Relaxed structures: Y3AlO6

Films of Y3AlO6 with (010) faces were cut to different thicknesses. Each has the bulk's composition, and bare surfaces. Indices refer to the conventional cell of the ordered crystal (Cm). The in-plane lattice was held at the bulk's, and all atoms relaxed.

The (010) surface of Y3AlO6 (Cm), 3.5 Å film, relaxed in PBEsol (VASP):
20
Lattice="6.0971 -0.002 0 -0.6783 13.1833 0 0 0 14.7283" pbc="T T F"
O 1.168 12.666 6.247
O 0.755 7.346 6.336
Y 4.72 7.568 6.271
O 3.354 9.315 6.313
O 4.152 0.667 6.65
O 1.812 4.143 6.653
O 5.065 5.351 6.663
Y 3.026 11.516 6.697
Y 2.339 1.781 6.911
Al 0.704 5.555 6.991
Al 0.365 12.147 7.737
Y 2 8.372 7.817
Y 3.365 4.924 8.031
O 3.813 7.258 8.079
O 1.473 10.735 8.075
O 4.726 11.942 8.065
O 1.094 0.754 8.392
O 3.693 2.723 8.416
Y 5.059 0.976 8.457
O 1.507 6.074 8.481

The (010) surface of Y3AlO6 (Cm), 5.2 Å film, relaxed in PBEsol (VASP):
30
Lattice="6.0971 -0.002 0 -0.6783 13.1833 0 0 0 16.4565" pbc="T T F"
O 1.596 3.544 5.818
O 4.156 0.36 6.429
Y 2.431 1.7 6.37
Y 4.915 7.549 6.408
O 3.588 9.292 6.369
O 5.189 5.287 6.559
Y 3.581 11.355 6.598
O 0.641 8.302 6.694
O 1.027 0.215 6.901
Al 0.581 4.387 6.923
Y 5.253 1.122 8.228
O 3.288 2.428 8.228
O -0.123 3.234 8.228
Y 3.818 4.772 8.228
O 1.583 5.164 8.228
O 3.801 7.073 8.228
Y 2.059 8.559 8.228
O 2.032 11.205 8.228
O 4.966 11.563 8.228
Al 0.552 12.249 8.228
Al 0.581 4.387 9.534
O 1.027 0.215 9.556
O 0.641 8.302 9.763
O 5.189 5.287 9.898
Y 3.581 11.355 9.858
O 4.156 0.36 10.028
Y 4.915 7.549 10.049
Y 2.431 1.7 10.086
O 3.588 9.292 10.087
O 1.596 3.544 10.639

The (010) surface of Y3AlO6 (Cm), 6.9 Å film, relaxed in PBEsol (VASP):
40
Lattice="6.0971 -0.002 0 -0.6783 13.1833 0 0 0 18.1848" pbc="T T F"
Y 4.912 7.453 6.228
O 3.785 9.289 6.195
O 0.94 7.198 6.431
O 2.018 4.142 6.501
Y 3.434 11.441 6.532
O 5.233 5.218 6.584
O 3.7 0.397 6.669
O 0.727 0.114 6.924
Al 0.864 5.422 6.949
Y 2.077 1.887 7.003
O 1.561 10.753 7.296
Y 2.079 8.582 7.812
Y 3.629 4.773 8.009
O 3.833 7.087 7.989
Al 0.373 11.902 7.989
Y 5.14 0.991 8.257
O 4.65 11.666 8.313
O 3.595 2.606 8.446
O 1.448 5.644 8.625
O 0.869 2.065 8.825
O 0.53 8.657 9.36
O 1.109 12.236 9.56
O 3.256 9.198 9.739
O 4.99 5.074 9.871
Y 4.801 7.583 9.927
O 4.172 0.495 10.196
Al 0.712 5.31 10.196
Y 3.289 11.365 10.176
Y 2.418 1.99 10.372
O 1.9 4.162 10.888
Y 1.738 8.479 11.182
Al 0.525 12.013 11.236
O 0.388 6.706 11.261
O 3.361 6.988 11.516
O 4.894 11.809 11.601
Y 3.773 4.85 11.652
O 1.678 10.733 11.684
O 1.279 0.607 11.754
Y 5.251 0.861 11.957
O 4.124 2.697 11.99
